Relaxed structures: HfTaCN

In HfTaCN, every Ta atom was replaced by V, Zr or Nb. Each began in the structure of HfTaCN, and the atoms and the lattice relaxed within its symmetry.

HfVCN (R3m), unstable to distortion according to a learned potential, relaxed in LDA (VASP):
{"group": "R3m", "cell": {"a": 3.056, "c": 14.837}, "sites": [["C", "3a", 0, 0, 0.9929], ["Hf", "3a", 0, 0, 0.7497], ["N", "3a", 0, 0, 0.5052], ["V", "3a", 0, 0, 0.2523]]}

HfZrCN (R3m), held on the lattice of HfTaCN, relaxed in LDA (VASP):
{"group": "R3m", "cell": {"a": 3.146, "c": 15.467}, "sites": [["C", "3a", 0, 0, 0.0015], ["Hf", "3a", 0, 0, 0.7497], ["N", "3a", 0, 0, 0.4983], ["Zr", "3a", 0, 0, 0.2505]]}
